Trigonal Mg2Hg2SSe3 from first principles

Mg2Hg2SSe3 was derived from Cd2Hg2SSe3 (R3m; itself made from CdSe by substitution) by replacing Cd by Mg.

The geometry is from r2SCAN (VASP, 450 eV cutoff) under symmetry constraints. Single-point runs followed with the hybrid HSE06 (VASP). Values from PBEsol (Quantum ESPRESSO) follow a separate relaxation.

Computing times, on virtual CPUs of a shared AMD EPYC server
Method | k-points | One run
r2SCAN (VASP) | 6×6×6 | not given
PBEsol (Quantum ESPRESSO) | 6×6×6 | 3.5 min on 8 CPUs
mBJ (VASP) | 6×6×6 | not given
HSE06 (VASP) | 4×4×4 | not given
One run is the wall time to compute the 8-atom cell from scratch, at fixed geometry with those k-points, plus any analysis of its bands, orbitals and charges, which differs between methods. Semilocal runs correct the energies, forces and stresses of HSE06 (VASP) for a coarse k-mesh, and a single run's time leaves them out.

Spin-orbit coupling is left out of the properties listed below, though the crystal holds Hg. The formation energy's elemental references include the S8 molecule. The HSE06 k-mesh is coarse, which can put its gap about 0.1 eV off.

The crystal is trigonal (R3m). Its primitive cell in POSCAR format:
Mg2Hg2SSe3
1.0
-4.2431 0 0
2.1216 -3.6747 0
2.1216 1.2249 13.8361
S Se Mg Hg
1 3 2 2
Direct
0.6252 0.8126 0.4377
0.6244 0.3122 0.9366
0.1145 0.5572 0.6717
0.1355 0.0678 0.2033
0.9905 0.4952 0.4857
0.507 0.7535 0.2605
0.0066 0.0033 0.0099
0.4963 0.2482 0.7445

Hg has 4 Se at 2.65 to 2.68 Å.

Property | r2SCAN | HSE06 | PBEsol
Band gap (eV) | 0.43 | 0.91 | 0.00
Formation energy (eV/atom) | −0.872 | n/a | −0.729
Volume per atom (Å³) | 26.97 | n/a | 26.60
Harmonic-mean electron mass (m_e) | 0.073 | n/a | n/a
Harmonic-mean hole mass (m_e) | 0.17 | n/a | n/a

In r2SCAN the gap is direct; the valence edge is mainly Se p and Hg d; the conduction edge is mainly Hg s and Se s.

At 0 K, the machine-learned potential PET-MAD-S 1.6 finds no imaginary vibration in a supercell of 32 atoms.